Relaxed structures: NbV2Se4Te2

In NbV2Se4Te2, the spins of the V atoms were started parallel, alternating in sign from one plane of V to the next, or absent. Indices refer to the conventional cell of the ordered crystal (P3m1). The atoms, the lattice and the sizes of the moments relaxed in each state.

NbV2Se4Te2 (P3m1), spins ferromagnetic, unstable to distortion according to a learned potential, relaxed in rev-vdW-DF2 (VASP):
{"group": "P3m1", "cell": {"a": 3.401, "c": 20.467}, "sites": [["Nb", "1a", 0, 0, 0.9987], ["Se", "1a", 0, 0, 0.5898], ["Se", "1a", 0, 0, 0.7433], ["Se", "1b", "1/3", "2/3", 0.2853], ["Se", "1b", "1/3", "2/3", 0.4391], ["Te", "1b", "1/3", "2/3", 0.0961], ["Te", "1b", "1/3", "2/3", 0.9015], ["V", "1a", 0, 0, 0.3624], ["V", "1b", "1/3", "2/3", 0.6664]]}

NbV2Se4Te2 (started in P3m1), spins alternating (11-20) planes, relaxed in rev-vdW-DF2 (VASP):
{"group": "Pm", "cell": {"a": 5.977, "b": 3.373, "c": 19.599, "beta": 95.79}, "sites": [["Nb", "1a", 0.1256, 0, 0.0102], ["Nb", "1b", 0.5982, 0.5, 0.0101], ["Se", "1a", 0.024, 0, 0.746], ["Se", "1a", 0.2012, 0, 0.2715], ["Se", "1a", 0.2539, 0, 0.4311], ["Se", "1a", 0.9712, 0, 0.5863], ["Se", "1b", 0.4715, 0.5, 0.5864], ["Se", "1b", 0.524, 0.5, 0.7458], ["Se", "1b", 0.7011, 0.5, 0.2718], ["Se", "1b", 0.7539, 0.5, 0.431], ["Te", "1a", 0.4061, 0, 0.9063], ["Te", "1a", 0.4747, 0, 0.114], ["Te", "1b", 0.9061, 0.5, 0.9113], ["Te", "1b", 0.9713, 0.5, 0.1089], ["V", "1a", 0.3303, 0, 0.6661], ["V", "1a", 0.895, 0, 0.351], ["V", "1b", 0.3941, 0.5, 0.351], ["V", "1b", 0.8311, 0.5, 0.6662]]}

NbV2Se4Te2 (P3m1), no spin, relaxed in rev-vdW-DF2 (VASP):
{"group": "P3m1", "cell": {"a": 3.399, "c": 20.206}, "sites": [["Nb", "1a", 0, 0, 0.9994], ["Se", "1a", 0, 0, 0.5897], ["Se", "1a", 0, 0, 0.744], ["Se", "1b", "1/3", "2/3", 0.284], ["Se", "1b", "1/3", "2/3", 0.4386], ["Te", "1b", "1/3", "2/3", 0.0977], ["Te", "1b", "1/3", "2/3", 0.9011], ["V", "1a", 0, 0, 0.3612], ["V", "1b", "1/3", "2/3", 0.6668]]}
